Relaxed structures: RbNbCl6

Films of RbNbCl6 with (11-20) faces were cut to different thicknesses. Each has the bulk's composition, and bare surfaces. Indices refer to the conventional cell of the ordered crystal (R-3m). The in-plane lattice was held at the bulk's, and all atoms relaxed.

RbNbCl6 (R-3m), relaxed in r2SCAN+rVV10:
{"group": "R-3m", "cell": {"a": 9.454, "c": 8.609}, "sites": [["Cl", "18h", 0.0985, 0.5493, 0.326], ["Nb", "3b", 0, 0, 0.5], ["Rb", "3a", 0, 0, 0]]}

The (11-20) surface of RbNbCl6 (R-3m), 4.8 Å film, relaxed in HSE06:
8
Lattice="6.474 -0.0657 0 -2.4584 7.8332 0 0 0 16.3185" pbc="T T F"
Cl 4.639 0.867 6.5
Cl -0.624 6.901 6.5
Nb 3.237 -0.033 8.159
Cl 1.986 1.981 8.159
Rb -1.229 3.917 8.159
Cl 2.03 5.786 8.159
Cl 4.639 0.867 9.819
Cl -0.624 6.901 9.819

The (11-20) surface of RbNbCl6 (R-3m), 4.8 Å film, relaxed in PBEsol:
8
Lattice="6.2478 0 0 -2.2949 7.6463 0 0 0 16.3185" pbc="T T F"
Cl 4.524 0.906 6.501
Cl -0.571 6.741 6.501
Nb 3.124 0 8.159
Cl 1.861 2.008 8.159
Rb -1.147 3.823 8.159
Cl 2.092 5.638 8.159
Cl 4.524 0.906 9.817
Cl -0.571 6.741 9.817

The (11-20) surface of RbNbCl6 (R-3m), 4.8 Å film, relaxed in r2SCAN:
8
Lattice="6.2874 0.0178 0 -2.2876 7.7192 0 0 0 16.3185" pbc="T T F"
Cl 4.554 0.913 6.494
Cl -0.555 6.824 6.494
Nb 3.144 0.009 8.159
Cl 1.882 2.034 8.159
Rb -1.144 3.86 8.159
Cl 2.118 5.703 8.159
Cl 4.554 0.913 9.824
Cl -0.555 6.824 9.824

The (11-20) surface of RbNbCl6 (R-3m), 4.8 Å film, relaxed in r2SCAN+rVV10:
8
Lattice="6.1657 0.043 0 -2.212 7.6046 0 0 0 16.3185" pbc="T T F"
Cl 4.497 0.918 6.497
Cl -0.543 6.73 6.497
Nb 3.083 0.022 8.159
Cl 1.83 2.049 8.159
Rb -1.106 3.802 8.159
Cl 2.123 5.599 8.159
Cl 4.497 0.918 9.822
Cl -0.543 6.73 9.822

The (11-20) surface of RbNbCl6 (R-3m), 9.6 Å film, relaxed in HSE06:
16
Lattice="6.474 -0.0657 0 -2.4584 7.8332 0 0 0 21.125" pbc="T T F"
Cl 4.705 0.81 6.349
Cl -0.69 6.957 6.349
Nb 3.237 -0.033 7.936
Cl 2.119 2.044 7.978
Cl 1.897 5.724 7.978
Rb -1.229 3.917 8.51
Cl 4.692 0.737 9.668
Cl -0.676 7.03 9.668
Cl 0.553 3.113 11.456
Cl 3.463 4.654 11.456
Rb 0 0 12.615
Cl 3.126 1.807 13.147
Cl 0.889 5.96 13.147
Nb 2.008 3.884 13.189
Cl 0.54 3.041 14.776
Cl 3.476 4.727 14.776

The (11-20) surface of RbNbCl6 (R-3m), 9.6 Å film, relaxed in PBEsol:
16
Lattice="6.2478 0 0 -2.2949 7.6463 0 0 0 21.125" pbc="T T F"
Cl 4.578 0.881 6.44
Cl -0.625 6.765 6.44
Nb 3.124 0 8.03
Cl 1.958 2.051 8.055
Cl 1.995 5.595 8.055
Rb -1.147 3.823 8.474
Cl 4.559 0.796 9.756
Cl -0.606 6.85 9.756
Cl 0.542 3.027 11.369
Cl 3.411 4.619 11.369
Rb 0 0 12.651
Cl 3.143 1.772 13.07
Nb 1.976 3.823 13.095
Cl 0.81 5.875 13.07
Cl 0.522 2.942 14.685
Cl 3.431 4.704 14.685

The (11-20) surface of RbNbCl6 (R-3m), 9.6 Å film, relaxed in r2SCAN:
16
Lattice="6.2874 0.0178 0 -2.2876 7.7192 0 0 0 21.125" pbc="T T F"
Cl 4.601 0.898 6.422
Cl -0.601 6.839 6.422
Nb 3.144 0.009 8.021
Cl 1.964 2.068 8.043
Cl 2.036 5.669 8.043
Rb -1.144 3.86 8.444
Cl 4.583 0.817 9.754
Cl -0.583 6.92 9.754
Cl 0.561 3.06 11.371
Cl 3.439 4.677 11.371
Rb 0 0 12.681
Cl 3.18 1.81 13.082
Nb 2 3.869 13.104
Cl 0.82 5.927 13.082
Cl 0.543 2.979 14.703
Cl 3.457 4.758 14.703

The (11-20) surface of RbNbCl6 (R-3m), 9.6 Å film, relaxed in r2SCAN+rVV10:
16
Lattice="6.1657 0.043 0 -2.212 7.6046 0 0 0 21.125" pbc="T T F"
Cl 4.538 0.923 6.474
Cl -0.585 6.725 6.474
Nb 3.083 0.022 8.07
Cl 1.892 2.071 8.081
Cl 2.062 5.577 8.081
Rb -1.106 3.802 8.425
Cl 4.513 0.831 9.8
Cl -0.559 6.816 9.8
Cl 0.547 3.014 11.325
Cl 3.407 4.634 11.325
Rb 0 0 12.7
Cl 3.168 1.774 13.044
Cl 0.786 5.873 13.044
Nb 1.977 3.824 13.055
Cl 0.521 2.923 14.651
Cl 3.432 4.725 14.651

The (11-20) surface of RbNbCl6 (R-3m), 14.4 Å film, relaxed in HSE06:
24
Lattice="6.474 -0.0657 0 -2.4584 7.8332 0 0 0 25.9314" pbc="T T F"
Cl 4.696 0.819 6.302
Cl -0.681 6.948 6.302
Nb 3.237 -0.033 7.907
Cl 2.105 2.04 7.924
Cl 1.911 5.727 7.924
Rb -1.229 3.917 8.277
Cl 4.69 0.744 9.619
Cl -0.674 7.023 9.619
Cl 0.537 3.087 11.307
Cl 3.479 4.681 11.307
Rb 0 0 12.966
Cl 3.102 1.808 12.966
Nb 2.008 3.884 12.966
Cl 0.913 5.96 12.966
Cl 0.537 3.087 14.624
Cl 3.479 4.681 14.624
Cl 4.69 0.744 16.312
Cl -0.674 7.023 16.312
Rb -1.229 3.917 17.655
Nb 3.237 -0.033 18.025
Cl 2.105 2.04 18.007
Cl 1.911 5.727 18.007
Cl 4.696 0.819 19.629
Cl -0.681 6.948 19.629

The (11-20) surface of RbNbCl6 (R-3m), 14.4 Å film, relaxed in PBEsol:
24
Lattice="6.2478 0 0 -2.2949 7.6463 0 0 0 25.9314" pbc="T T F"
Cl 4.576 0.876 6.449
Cl -0.623 6.77 6.449
Nb 3.124 0 8.052
Cl 1.964 2.059 8.06
Cl 1.989 5.587 8.06
Rb -1.147 3.823 8.365
Cl 4.566 0.787 9.763
Cl -0.613 6.86 9.763
Cl 0.514 3.011 11.307
Cl 3.439 4.635 11.307
Rb 0 0 12.966
Cl 3.095 1.757 12.966
Nb 1.976 3.823 12.966
Cl 0.858 5.889 12.966
Cl 0.514 3.011 14.624
Cl 3.439 4.635 14.624
Cl 4.566 0.787 16.169
Cl -0.613 6.86 16.169
Rb -1.147 3.823 17.567
Nb 3.124 0 17.88
Cl 1.964 2.059 17.872
Cl 1.989 5.587 17.872
Cl 4.576 0.876 19.483
Cl -0.623 6.77 19.483

The (11-20) surface of RbNbCl6 (R-3m), 14.4 Å film, relaxed in r2SCAN:
24
Lattice="6.2874 0.0178 0 -2.2876 7.7192 0 0 0 25.9314" pbc="T T F"
Cl 4.603 0.886 6.423
Cl -0.604 6.851 6.423
Nb 3.144 0.009 8.035
Cl 1.98 2.081 8.041
Cl 2.02 5.656 8.041
Rb -1.144 3.86 8.337
Cl 4.595 0.8 9.753
Cl -0.595 6.937 9.753
Cl 0.528 3.057 11.299
Cl 3.472 4.68 11.299
Rb 0 0 12.966
Cl 3.116 1.788 12.966
Nb 2 3.869 12.966
Cl 0.884 5.949 12.966
Cl 0.528 3.057 14.632
Cl 3.472 4.68 14.632
Cl 4.595 0.8 16.178
Cl -0.595 6.937 16.178
Rb -1.144 3.86 17.595
Nb 3.144 0.009 17.897
Cl 1.98 2.081 17.89
Cl 2.02 5.656 17.89
Cl 4.603 0.886 19.509
Cl -0.604 6.851 19.509

The (11-20) surface of RbNbCl6 (R-3m), 14.4 Å film, relaxed in r2SCAN+rVV10:
24
Lattice="6.1657 0.043 0 -2.212 7.6046 0 0 0 25.9314" pbc="T T F"
Cl 4.542 0.906 6.522
Cl -0.589 6.742 6.522
Nb 3.083 0.022 8.129
Cl 1.915 2.088 8.13
Cl 2.038 5.56 8.13
Rb -1.106 3.802 8.384
Cl 4.529 0.807 9.846
Cl -0.575 6.84 9.846
Cl 0.508 3.013 11.302
Cl 3.445 4.635 11.302
Rb 0 0 12.966
Cl 3.092 1.746 12.966
Nb 1.977 3.824 12.966
Cl 0.861 5.901 12.966
Cl 0.508 3.013 14.63
Cl 3.445 4.635 14.63
Cl 4.529 0.807 16.085
Cl -0.575 6.84 16.085
Rb -1.106 3.802 17.548
Nb 3.083 0.022 17.802
Cl 1.915 2.088 17.802
Cl 2.038 5.56 17.802
Cl 4.542 0.906 19.41
Cl -0.589 6.742 19.41

The (11-20) surface of RbNbCl6 (R-3m), 19.2 Å film, relaxed in HSE06:
32
Lattice="6.474 -0.0657 0 -2.4584 7.8332 0 0 0 30.7379" pbc="T T F"
Cl 4.706 0.803 6.211
Cl -0.691 6.964 6.211
Nb 3.237 -0.033 7.808
Cl 2.124 2.05 7.838
Cl 1.892 5.718 7.838
Rb -1.229 3.917 8.258
Cl 4.696 0.734 9.528
Cl -0.68 7.034 9.528
Cl 0.527 3.123 11.231
Cl 3.489 4.645 11.231
Rb 0 0 12.641
Cl 3.061 1.781 12.888
Nb 2.008 3.884 12.919
Cl 0.954 5.987 12.888
Cl 0.516 3.12 14.548
Cl 3.499 4.647 14.548
Cl 4.729 0.731 16.19
Cl -0.713 7.037 16.19
Nb 3.237 -0.033 17.819
Cl 2.184 2.07 17.85
Cl 1.832 5.697 17.85
Rb -1.229 3.917 18.097
Cl 4.718 0.728 19.507
Cl -0.702 7.039 19.507
Cl 0.549 3.117 21.21
Cl 3.467 4.651 21.21
Rb 0 0 22.48
Cl 3.121 1.801 22.9
Nb 2.008 3.884 22.93
Cl 0.895 5.966 22.9
Cl 0.539 3.047 24.527
Cl 3.477 4.72 24.527

The (11-20) surface of RbNbCl6 (R-3m), 19.2 Å film, relaxed in PBEsol (doubtful: this method may have relaxed the cell to another structure than the given one):
32
Lattice="6.2478 0 0 -2.2949 7.6463 0 0 0 30.7379" pbc="T T F"
Cl 4.578 0.879 5.907
Cl -0.625 6.767 5.907
Nb 3.124 0 7.498
Cl 1.96 2.054 7.521
Cl 1.993 5.592 7.521
Rb -1.147 3.823 7.931
Cl 4.561 0.793 9.223
Cl -0.608 6.853 9.223
Cl 0.541 3.018 10.843
Cl 3.412 4.628 10.843
Rb 0 0 12.174
Cl 3.143 1.775 12.536
Cl 0.81 5.871 12.536
Nb 1.976 3.823 12.559
Cl 0.526 2.947 14.162
Cl 3.427 4.7 14.162
Cl 4.575 0.876 16.576
Cl -0.622 6.77 16.576
Nb 3.124 0 18.179
Cl 1.957 2.048 18.202
Cl 1.996 5.598 18.202
Rb -1.147 3.823 18.564
Cl 4.56 0.805 19.895
Cl -0.607 6.842 19.895
Cl 0.539 3.03 21.515
Cl 3.413 4.616 21.515
Rb 0 0 22.807
Cl 3.14 1.769 23.217
Nb 1.976 3.823 23.239
Cl 0.813 5.877 23.217
Cl 0.522 2.944 24.831
Cl 3.431 4.702 24.831

The (11-20) surface of RbNbCl6 (R-3m), 19.2 Å film, relaxed in r2SCAN:
32
Lattice="6.2874 0.0178 0 -2.2876 7.7192 0 0 0 30.7379" pbc="T T F"
Cl 4.602 0.888 6.403
Cl -0.603 6.849 6.403
Nb 3.144 0.009 8.014
Cl 1.977 2.078 8.025
Cl 2.023 5.659 8.025
Rb -1.144 3.86 8.331
Cl 4.593 0.805 9.734
Cl -0.593 6.932 9.734
Cl 0.524 3.073 11.293
Cl 3.476 4.664 11.293
Rb 0 0 12.854
Cl 3.093 1.772 12.958
Nb 2 3.869 12.974
Cl 0.907 5.965 12.958
Cl 0.515 3.081 14.628
Cl 3.485 4.656 14.628
Cl 4.629 0.796 16.11
Cl -0.629 6.941 16.11
Nb 3.144 0.009 17.764
Cl 2.051 2.105 17.78
Cl 1.949 5.632 17.78
Rb -1.144 3.86 17.884
Cl 4.619 0.804 19.445
Cl -0.62 6.933 19.445
Cl 0.551 3.072 21.004
Cl 3.449 4.665 21.004
Rb 0 0 22.407
Cl 3.167 1.799 22.713
Nb 2 3.869 22.724
Cl 0.833 5.938 22.713
Cl 0.541 2.989 24.334
Cl 3.459 4.748 24.334

The (11-20) surface of RbNbCl6 (R-3m), 19.2 Å film, relaxed in r2SCAN+rVV10:
32
Lattice="6.1657 0.043 0 -2.212 7.6046 0 0 0 30.7379" pbc="T T F"
Cl 4.541 0.909 6.556
Cl -0.587 6.739 6.556
Nb 3.083 0.022 8.163
Cl 1.91 2.084 8.167
Cl 2.043 5.564 8.167
Rb -1.106 3.802 8.428
Cl 4.526 0.814 9.881
Cl -0.573 6.834 9.881
Cl 0.505 3.025 11.348
Cl 3.449 4.623 11.348
Rb 0 0 12.939
Cl 3.071 1.732 13.008
Nb 1.977 3.824 13.021
Cl 0.883 5.915 13.008
Cl 0.495 3.041 14.677
Cl 3.459 4.607 14.677
Cl 4.565 0.804 16.061
Cl -0.611 6.843 16.061
Nb 3.083 0.022 17.717
Cl 1.989 2.113 17.73
Cl 1.965 5.535 17.73
Rb -1.106 3.802 17.799
Cl 4.555 0.821 19.39
Cl -0.601 6.827 19.39
Cl 0.533 3.032 20.857
Cl 3.42 4.616 20.857
Rb 0 0 22.31
Cl 3.149 1.761 22.571
Nb 1.977 3.824 22.575
Cl 0.804 5.886 22.571
Cl 0.519 2.936 24.182
Cl 3.435 4.711 24.182
